Relaxed structures: HfAu5

Films of HfAu5 with (100) faces were cut to different thicknesses. Each has the bulk's composition, and bare surfaces. Indices refer to the conventional cell of the ordered crystal (C2/m). On the cubic axes of the simpler crystal in which Hf and Au aren't told apart, (100) is of the type {110}. The in-plane lattice was held at the bulk's, and all atoms relaxed.

The (100) surface of HfAu5 (C2/m), 4.4 Å film, relaxed in r2SCAN:
6
Lattice="6.1774 0 0 0 3.9545 0 0 0 15.997" pbc="T T F"
Au 2.812 0 6.553
Au 6.098 0 6.553
Hf 1.367 1.977 7.999
Au 4.455 1.977 7.999
Au 2.812 0 9.444
Au 6.098 0 9.444

The (100) surface of HfAu5 (C2/m), 4.4 Å film, relaxed in PBEsol:
6
Lattice="6.0493 0 0 0 3.9512 0 0 0 15.997" pbc="T T F"
Au 2.771 0 6.563
Au 5.955 0 6.563
Hf 1.338 1.976 7.999
Au 4.363 1.976 7.999
Au 2.771 0 9.434
Au 5.955 0 9.434

The (100) surface of HfAu5 (C2/m), 8.8 Å film, relaxed in r2SCAN:
12
Lattice="6.1774 0 0 0 3.9545 0 0 0 20.3961" pbc="T T F"
Au 0.02 0 6.509
Au 2.872 0 6.677
Au 4.564 1.977 7.794
Hf 1.358 1.977 7.965
Au 2.855 0 9.524
Au 5.913 0 9.457
Au 1.245 1.977 10.872
Au 4.364 1.977 10.939
Hf 2.742 0 12.431
Au 5.713 0 12.602
Au 1.228 1.977 13.719
Au 4.08 1.977 13.887

The (100) surface of HfAu5 (C2/m), 8.8 Å film, relaxed in PBEsol:
12
Lattice="6.0493 0 0 0 3.9512 0 0 0 20.3961" pbc="T T F"
Au 5.976 0 6.575
Au 2.77 0 6.658
Au 4.381 1.976 7.875
Hf 1.312 1.976 7.964
Au 2.783 0 9.515
Au 5.793 0 9.473
Au 1.232 1.976 10.881
Au 4.271 1.976 10.923
Hf 2.702 0 12.432
Au 5.683 0 12.521
Au 1.245 1.976 13.739
Au 4.088 1.976 13.821

The (100) surface of HfAu5 (C2/m), 17.6 Å film, relaxed in r2SCAN:
24
Lattice="6.1774 0 0 0 3.9545 0 0 0 29.1944" pbc="T T F"
Au 0.05 0 6.503
Au 2.904 0 6.604
Au 4.578 1.977 7.775
Hf 1.425 1.977 7.925
Au 5.964 0 9.415
Au 2.927 0 9.469
Au 1.311 1.977 10.852
Au 4.372 1.977 10.994
Hf 2.762 0 12.368
Au 5.835 0 12.426
Au 1.176 1.977 13.75
Au 4.203 1.977 13.898
Au 2.63 0 15.296
Au 5.657 0 15.444
Au 0.998 1.977 16.768
Hf 4.071 1.977 16.826
Au 2.46 0 18.201
Au 5.521 0 18.343
Au 3.906 1.977 19.725
Au 0.869 1.977 19.779
Hf 5.408 0 21.269
Au 2.255 0 21.419
Au 3.929 1.977 22.591
Au 0.606 1.977 22.691

The (100) surface of HfAu5 (C2/m), 17.6 Å film, relaxed in PBEsol:
24
Lattice="6.0493 0 0 0 3.9512 0 0 0 29.1944" pbc="T T F"
Au 2.787 0 6.638
Au 5.989 0 6.578
Au 4.394 1.976 7.88
Hf 1.336 1.976 7.954
Au 2.817 0 9.497
Au 5.805 0 9.469
Au 1.261 1.976 10.886
Au 4.259 1.976 11.001
Hf 2.688 0 12.39
Au 5.701 0 12.431
Au 1.13 1.976 13.775
Au 4.115 1.976 13.899
Au 2.577 0 15.295
Au 5.561 0 15.42
Au 0.99 1.976 16.764
Hf 4.003 1.976 16.804
Au 2.432 0 18.193
Au 5.431 0 18.309
Au 0.886 1.976 19.726
Au 3.874 1.976 19.697
Hf 5.355 0 21.24
Au 2.297 0 21.315
Au 0.702 1.976 22.616
Au 3.904 1.976 22.556
